Relaxed structures: WMoN2

A uniaxial stress strained WMoN2 along [100]. Positive strain is tensile. Indices refer to the conventional cell of the ordered crystal (Pmm2). On the hexagonal axes of the simpler crystal in which Mo and W aren't told apart, [100] is of the type <11-20>. The atoms and the rest of the lattice relaxed, so that the only stress is the imposed one.

WMoN2 (Pmm2), -2% uniaxial strain along [100], relaxed in r2SCAN (VASP):
{"group": "Pmm2", "cell": {"a": 2.802, "b": 2.889, "c": 4.982}, "sites": [["Mo", "1b", 0, 0.5, 0.0067], ["N", "1a", 0, 0, 0.6627], ["N", "1c", 0.5, 0, 0.171], ["W", "1d", 0.5, 0.5, 0.493]]}

WMoN2 (Pmm2), -2% uniaxial strain along [100], relaxed in PBEsol (Quantum ESPRESSO):
{"group": "Pmm2", "cell": {"a": 2.787, "b": 2.867, "c": 4.945}, "sites": [["Mo", "1b", 0, 0.5, 0.0044], ["N", "1a", 0, 0, 0.6638], ["N", "1c", 0.5, 0, 0.1705], ["W", "1d", 0.5, 0.5, 0.4946]]}

WMoN2 (Pmm2), -1% uniaxial strain along [100], relaxed in r2SCAN (VASP):
{"group": "Pmm2", "cell": {"a": 2.831, "b": 2.881, "c": 4.973}, "sites": [["Mo", "1b", 0, 0.5, 0.0069], ["N", "1a", 0, 0, 0.6625], ["N", "1c", 0.5, 0, 0.1707], ["W", "1d", 0.5, 0.5, 0.4932]]}

WMoN2 (Pmm2), -1% uniaxial strain along [100], relaxed in PBEsol (Quantum ESPRESSO):
{"group": "Pmm2", "cell": {"a": 2.816, "b": 2.86, "c": 4.936}, "sites": [["Mo", "1b", 0, 0.5, 0.0047], ["N", "1a", 0, 0, 0.6635], ["N", "1c", 0.5, 0, 0.1702], ["W", "1d", 0.5, 0.5, 0.4948]]}

WMoN2 (Pmm2), +1% uniaxial strain along [100], relaxed in r2SCAN (VASP):
{"group": "Pmm2", "cell": {"a": 2.865, "b": 2.888, "c": 4.955}, "sites": [["Mo", "1c", 0.5, 0, 0.9934], ["N", "1a", 0, 0, 0.3378], ["N", "1b", 0, 0.5, 0.8295], ["W", "1d", 0.5, 0.5, 0.5059]]}

WMoN2 (Pmm2), +1% uniaxial strain along [100], relaxed in PBEsol (Quantum ESPRESSO):
{"group": "Pmm2", "cell": {"a": 2.844, "b": 2.873, "c": 4.919}, "sites": [["Mo", "1c", 0.5, 0, 0.9949], ["N", "1a", 0, 0, 0.3371], ["N", "1b", 0, 0.5, 0.8303], ["W", "1d", 0.5, 0.5, 0.5044]]}

WMoN2 (Pmm2), +2% uniaxial strain along [100], relaxed in r2SCAN (VASP):
{"group": "Pmm2", "cell": {"a": 2.857, "b": 2.916, "c": 4.947}, "sites": [["Mo", "1c", 0.5, 0, 0.9936], ["N", "1a", 0, 0, 0.3381], ["N", "1b", 0, 0.5, 0.8297], ["W", "1d", 0.5, 0.5, 0.5053]]}

WMoN2 (Pmm2), +2% uniaxial strain along [100], relaxed in PBEsol (Quantum ESPRESSO):
{"group": "Pmm2", "cell": {"a": 2.836, "b": 2.901, "c": 4.91}, "sites": [["Mo", "1c", 0.5, 0, 0.9948], ["N", "1a", 0, 0, 0.3374], ["N", "1b", 0, 0.5, 0.8306], ["W", "1d", 0.5, 0.5, 0.5039]]}

WMoN2 (Pmm2), +2% uniaxial strain along [100], other dimensions held, relaxed in r2SCAN (VASP):
{"group": "Pmm2", "cell": {"a": 2.874, "b": 2.916, "c": 4.963}, "sites": [["Mo", "1c", 0.5, 0, 0.9928], ["N", "1a", 0, 0, 0.3381], ["N", "1b", 0, 0.5, 0.8295], ["W", "1d", 0.5, 0.5, 0.5062]]}

WMoN2 (Pmm2), +2% uniaxial strain along [100], other dimensions held, relaxed in PBEsol (Quantum ESPRESSO):
{"group": "Pmm2", "cell": {"a": 2.852, "b": 2.901, "c": 4.927}, "sites": [["Mo", "1c", 0.5, 0, 0.9945], ["N", "1a", 0, 0, 0.3374], ["N", "1b", 0, 0.5, 0.8302], ["W", "1d", 0.5, 0.5, 0.5045]]}
